LuTi3C3 (Cc)

LuTi3C3 was derived from Sc4C3 (I-43d) by replacing 25% of the Sc by Lu in an ordered pattern, then replacing Sc by Ti.

How was it computed?
The geometry is from r2SCAN (our DFT code, 500 eV cutoff) under symmetry constraints. Single-point runs followed with the hybrid HSE06 (our DFT code). Values from PBEsol (our DFT code) follow a separate relaxation.

Computing times, on virtual CPUs of a shared AMD EPYC server
Method | k-points | One run
r2SCAN (our DFT code) | 6×6×6 | 2.3 min on 2 CPUs
r2SCAN (VASP) | 6×6×6 | not given
PBEsol (our DFT code) | 6×6×6 | 2 min on 1 CPU
TASK (VASP) | 6×6×6 | not given
r2SCAN+SOC (our DFT code) | 6×6×6 | 6.3 min on 2 CPUs
HSE06 (our DFT code) | 6×6×6 | 3 min on 8 CPUs
One run is the wall time to compute the 14-atom cell from scratch, at fixed geometry with those k-points, plus any analysis of its bands, orbitals and charges, which differs between methods.

An atom moved by 0.9 Å as the cell relaxed, so its bonds may not be those that it was built with. The formation energy's elemental references include diamond-cubic C. HSE06 tends to make a metal's bands too wide and its moments too large, so a GGA is often nearer to measurement. The density of states is a broadened average over interpolated bands, and can be 20% or more from the value at the Fermi level itself.

Where are the atoms?
data_LuTi3C3
_symmetry_space_group_name_H-M 'Cc'
_symmetry_Int_Tables_number 9
_cell_length_a 7.686
_cell_length_b 9.579
_cell_length_c 6.127
_cell_angle_alpha 90
_cell_angle_beta 127.92
_cell_angle_gamma 90
loop_
_atom_site_label
_atom_site_fract_x
_atom_site_fract_y
_atom_site_fract_z
C1 0.2331 0.4913 0.4954
C2 0.4792 0.2498 0.9747
C3 0.3282 0.1426 0.2787
Ti1 0.2652 0.7303 0.0279
Ti2 0.1898 0.7189 0.4477
Lu1 0.0117 0.0066 0.4707
Ti3 0.4927 0.0221 0.0549

What does the calculation predict?
Property | Method and value
Formation energy (eV/atom) | r2SCAN gives −0.676, PBEsol gives −0.580
Volume per atom (Å³) | r2SCAN gives 12.71, PBEsol gives 12.37
Density of states within 0.4 eV of E_F (states/eV per atom) | r2SCAN gives 0.56, HSE06 gives 0.44, PBEsol gives 0.57

It has no band gap in r2SCAN, and the states at the Fermi level are mainly Ti d. It has none in HSE06 either.

What is known of its stability?
At 0 K, the machine-learned potential SevenNet-l3i5 finds no imaginary vibration at the zone centre.